Computed properties of InSbS2 (P-6m2)

The starting structure is that of NbInS2 (P-6m2), with Nb replaced by Sb.

Our DFT code relaxed the cell in PBEsol, with our DFT code's soft PAW datasets, plane waves to 420 eV, Gaussian smearing of 0.1 eV. A copy was also relaxed with the machine-learned potential PET-MAD-S 1.6.

Computing times, on virtual CPUs of a shared Intel Xeon (Granite Rapids) server
Method | k-points | One run
PBEsol (our DFT code) | 11×11×4 | 30 s on 1 CPU
r2SCAN (VASP) | 11×11×4 | not given
HSE06 (VASP) | 6×6×2 | not given
PET-MAD-S 1.6 | n/a | under 1 s on 1 CPU
One run is the wall time to compute the 4-atom cell from scratch, at fixed geometry with those k-points, plus any analysis of its bands, orbitals and charges, which differs between methods.

A machine-learned potential finds that this structure, once disturbed, distorts and gains at least 147 meV per atom. The formation energy's elemental references include the S8 molecule.

The crystal is hexagonal (P-6m2). Its primitive cell in JSON:
{"lattice_angstrom": [[3.6408, 0.0, 0.0], [-1.8204, 3.153, 0.0], [0.0, 0.0, 8.8231]], "species": ["S", "S", "In", "Sb"], "fractional": [[0.3333, 0.6667, 0.6962], [0.3333, 0.6667, 0.3038], [0.3333, 0.6667, 0.0], [0.6667, 0.3333, 0.5]]}

Sb has 6 S at 2.72 Å.

Property | PBEsol | PET-MAD-S 1.6
Formation energy (eV/atom) | −0.058 | −0.054
Volume per atom (Å³) | 25.32 | 26.06
Highest TO phonon at Γ (cm⁻¹) | 278 | 287

It has no band gap in PBEsol. Local-orbital PBE in the program SIESTA disagrees on the volume per atom, giving 28.31 Å³.

At 0 K, PBEsol finds it unstable, with imaginary vibration at the zone centre (down to 40i cm⁻¹).